Relaxed structures: In2PAs

In In2PAs, every As atom was replaced by N or Sb. Each began in the structure of In2PAs, and the atoms and the lattice relaxed within its symmetry.

In2PSb (P3m1), held on the lattice of In2PAs, relaxed in PBE (VASP):
{"group": "P3m1", "cell": {"a": 4.284, "c": 7.044}, "sites": [["In", "1a", 0, 0, 0.5246], ["In", "1c", "2/3", "1/3", 0.9771], ["P", "1a", 0, 0, 0.8798], ["Sb", "1c", "2/3", "1/3", 0.3685]]}
